Crystal record: CrFeSi (F-43m)

The starting structure is a calculated one from the Open Quantum Materials Database.

The geometry is from r2SCAN (our DFT code, 500 eV cutoff) under symmetry constraints. Single-point runs followed with MS2 (VASP). Values from PBEsol (our DFT code) and the machine-learned potential SevenNet-0 follow a separate relaxation.

Computing times, on virtual CPUs of a shared AMD EPYC server
Method | k-points | One run
r2SCAN (our DFT code) | 10×10×10 | 16 s on 1 CPU
r2SCAN (VASP) | 10×10×10 | not given
PBEsol (our DFT code) | 10×10×10 | 13 s on 1 CPU
r2SCAN+SOC (VASP) | 10×10×10 | not given
MS2 (VASP) | 10×10×10 | not given
TM (VASP) | 10×10×10 | not given
HSEsol (VASP) | 4×4×4 | not given
HSE06 (our DFT code) | 4×4×4 | 21 s on 1 CPU
HSE06 (VASP) | 4×4×4 | not given
SevenNet-0 | n/a | under 1 s on 1 CPU
One run is the wall time to compute the 3-atom cell from scratch, at fixed geometry with those k-points, plus any analysis of its bands, orbitals and charges, which differs between methods. Semilocal runs correct the energies, forces and stresses of HSEsol (VASP), HSE06 (our DFT code) and HSE06 (VASP) for a coarse k-mesh, and a single run's time leaves them out.

The properties listed below are for a state with no moment on Cr or Fe.

The crystal is cubic (F-43m). Its primitive cell in fractional coordinates:
a, b, c = 3.756, 3.756, 3.756 Å; α, β, γ = 60°, 60°, 60°
Si 0.5 0.5 0.5
Cr 0 0 0
Fe 0.75 0.75 0.75

Property | Method and value
Band gap (eV) | r2SCAN gives 0.00, PBEsol gives 0.00, MS2 gives 0.27
Formation energy (eV/atom) | r2SCAN gives 0.012, PBEsol gives −0.284, SevenNet-0 gives −0.115
Volume per atom (Å³) | r2SCAN gives 12.48, PBEsol gives 12.36, SevenNet-0 gives 13.17
Bulk modulus (GPa) | PBEsol gives 225, SevenNet-0 gives 190
Shear modulus (GPa) | PBEsol gives 100, SevenNet-0 gives 9
Debye temperature from elasticity (K) | PBEsol gives 583, SevenNet-0 gives 185
Highest TO phonon at Γ (cm⁻¹) | PBEsol gives 395, SevenNet-0 gives 372

It has no band gap in r2SCAN.

At 0 K, PBEsol finds no imaginary vibration at the zone centre.